Relaxed structures: Ta5VC3

One point defect at a time was put into Ta5VC3: Ta vacancy (site 1 of 5); Ta vacancy (site 2 of 5); Ta vacancy (site 3 of 5). The perfect cell has 36 atoms. Its lattice was held, and the atoms relaxed.

Ta5VC3 (P3m1), relaxed in PBEsol:
{"group": "P3m1", "cell": {"a": 3.067, "c": 14.525}, "sites": [["C", "1b", "1/3", "2/3", 0.3393], ["C", "1b", "1/3", "2/3", 0.6577], ["C", "1b", "1/3", "2/3", 0.9985], ["Ta", "1a", 0, 0, 0.0849], ["Ta", "1a", 0, 0, 0.4256], ["Ta", "1a", 0, 0, 0.7442], ["Ta", "1c", "2/3", "1/3", 0.253], ["Ta", "1c", "2/3", "1/3", 0.9121], ["V", "1c", "2/3", "1/3", 0.5848]]}

A neutral Ta vacancy (site 1 of 5) in Ta5VC3 (P3m1), 36-atom cell, relaxed in r2SCAN:
{"group": "P3m1", "cell": {"a": 6.166, "c": 14.592}, "sites": [["C", "1b", "1/3", "2/3", 0.0032], ["C", "1b", "1/3", "2/3", 0.3395], ["C", "1b", "1/3", "2/3", 0.6612], ["C", "3d", 0.3333, 0.1666, 0.6617], ["C", "3d", 0.3348, 0.1674, 0.3421], ["C", "3d", 0.343, 0.1715, 0.9999], ["Ta", "1a", 0, 0, 0.7481], ["Ta", "1c", "2/3", "1/3", 0.2523], ["Ta", "1c", "2/3", "1/3", 0.5755], ["Ta", "1c", "2/3", "1/3", 0.9094], ["Ta", "3d", 0.0006, 0.5003, 0.7485], ["Ta", "3d", 0.1639, 0.3278, 0.9193], ["Ta", "3d", 0.1644, 0.3289, 0.2545], ["Ta", "3d", 0.1665, 0.333, 0.5752], ["Ta", "3d", 0.5029, 0.0058, 0.0864], ["V", "1a", 0, 0, 0.4164], ["V", "3d", 0.5003, 0.0006, 0.4146]]}

A neutral Ta vacancy (site 1 of 5) in Ta5VC3 (P3m1), 36-atom cell, relaxed in PBEsol:
{"group": "P3m1", "cell": {"a": 6.134, "c": 14.525}, "sites": [["C", "1b", "1/3", "2/3", 0.0033], ["C", "1b", "1/3", "2/3", 0.3401], ["C", "1b", "1/3", "2/3", 0.6611], ["C", "3d", 0.3332, 0.1666, 0.6615], ["C", "3d", 0.3344, 0.1672, 0.3421], ["C", "3d", 0.3417, 0.1709, 0.0006], ["Ta", "1a", 0, 0, 0.7477], ["Ta", "1c", "2/3", "1/3", 0.2535], ["Ta", "1c", "2/3", "1/3", 0.5753], ["Ta", "1c", "2/3", "1/3", 0.9096], ["Ta", "3d", 0.0005, 0.5003, 0.7481], ["Ta", "3d", 0.1641, 0.3281, 0.9192], ["Ta", "3d", 0.165, 0.3301, 0.2549], ["Ta", "3d", 0.1665, 0.333, 0.5749], ["Ta", "3d", 0.5032, 0.0065, 0.0865], ["V", "1a", 0, 0, 0.4155], ["V", "3d", 0.5001, 0.0003, 0.4143]]}

A neutral Ta vacancy (site 2 of 5) in Ta5VC3 (P3m1), 36-atom cell, relaxed in r2SCAN:
{"group": "P3m1", "cell": {"a": 6.166, "c": 14.592}, "sites": [["C", "1c", "2/3", "1/3", 0.0036], ["C", "1c", "2/3", "1/3", 0.3405], ["C", "1c", "2/3", "1/3", 0.6605], ["C", "3d", 0.1666, 0.3331, 0.6604], ["C", "3d", 0.1672, 0.3345, 0.0014], ["C", "3d", 0.1723, 0.3446, 0.3437], ["Ta", "1a", 0, 0, 0.574], ["Ta", "1a", 0, 0, 0.9144], ["Ta", "1b", "1/3", "2/3", 0.0903], ["Ta", "1b", "1/3", "2/3", 0.7468], ["Ta", "3d", 0, 0.5, 0.916], ["Ta", "3d", 0.003, 0.5015, 0.256], ["Ta", "3d", 0.3288, 0.1644, 0.0885], ["Ta", "3d", 0.3333, 0.1666, 0.7471], ["Ta", "3d", 0.5001, 0.0001, 0.574], ["V", "1b", "1/3", "2/3", 0.4206], ["V", "3d", 0.3225, 0.1613, 0.4108]]}

A neutral Ta vacancy (site 2 of 5) in Ta5VC3 (P3m1), 36-atom cell, relaxed in PBEsol:
{"group": "P3m1", "cell": {"a": 6.134, "c": 14.525}, "sites": [["C", "1c", "2/3", "1/3", 0.0036], ["C", "1c", "2/3", "1/3", 0.3409], ["C", "1c", "2/3", "1/3", 0.6603], ["C", "3d", 0.1666, 0.3331, 0.6603], ["C", "3d", 0.1671, 0.3341, 0.0017], ["C", "3d", 0.1719, 0.3438, 0.3436], ["Ta", "1a", 0, 0, 0.5741], ["Ta", "1a", 0, 0, 0.9148], ["Ta", "1b", "1/3", "2/3", 0.0898], ["Ta", "1b", "1/3", "2/3", 0.7465], ["Ta", "3d", 0.0033, 0.5017, 0.2564], ["Ta", "3d", 0.3296, 0.1648, 0.0885], ["Ta", "3d", 0.3332, 0.1666, 0.7468], ["Ta", "3d", 0.5, 0.0001, 0.9161], ["Ta", "3d", 0.5001, 0.0001, 0.5738], ["V", "1b", "1/3", "2/3", 0.4204], ["V", "3d", 0.3226, 0.1613, 0.4107]]}

A neutral Ta vacancy (site 3 of 5) in Ta5VC3 (P3m1), 36-atom cell, relaxed in r2SCAN:
{"group": "P3m1", "cell": {"a": 6.166, "c": 14.592}, "sites": [["C", "1c", "2/3", "1/3", 0.0012], ["C", "1c", "2/3", "1/3", 0.3446], ["C", "1c", "2/3", "1/3", 0.659], ["C", "3d", 0.1666, 0.3332, 0.0006], ["C", "3d", 0.167, 0.334, 0.343], ["C", "3d", 0.1713, 0.3426, 0.6621], ["Ta", "1a", 0, 0, 0.2552], ["Ta", "1a", 0, 0, 0.9142], ["Ta", "1b", "1/3", "2/3", 0.087], ["Ta", "1b", "1/3", "2/3", 0.7526], ["Ta", "3d", 0.0008, 0.5004, 0.2559], ["Ta", "3d", 0.0058, 0.5029, 0.5761], ["Ta", "3d", 0.3277, 0.1638, 0.7431], ["Ta", "3d", 0.333, 0.1665, 0.0875], ["Ta", "3d", 0.5003, 0.0006, 0.9138], ["V", "1b", "1/3", "2/3", 0.4183], ["V", "3d", 0.3334, 0.1667, 0.4157]]}

A neutral Ta vacancy (site 3 of 5) in Ta5VC3 (P3m1), 36-atom cell, relaxed in PBEsol:
{"group": "P3m1", "cell": {"a": 6.134, "c": 14.525}, "sites": [["C", "1c", "2/3", "1/3", 0.0012], ["C", "1c", "2/3", "1/3", 0.3444], ["C", "1c", "2/3", "1/3", 0.6587], ["C", "3d", 0.1666, 0.3332, 0.0008], ["C", "3d", 0.1669, 0.3338, 0.3434], ["C", "3d", 0.1708, 0.3415, 0.6614], ["Ta", "1a", 0, 0, 0.2563], ["Ta", "1a", 0, 0, 0.9144], ["Ta", "1b", "1/3", "2/3", 0.0871], ["Ta", "1b", "1/3", "2/3", 0.7522], ["Ta", "3d", 0.0006, 0.5003, 0.2565], ["Ta", "3d", 0.0065, 0.5033, 0.5756], ["Ta", "3d", 0.328, 0.164, 0.743], ["Ta", "3d", 0.3329, 0.1665, 0.0875], ["Ta", "3d", 0.5003, 0.0006, 0.9141], ["V", "1b", "1/3", "2/3", 0.4175], ["V", "3d", 0.3346, 0.1673, 0.4157]]}
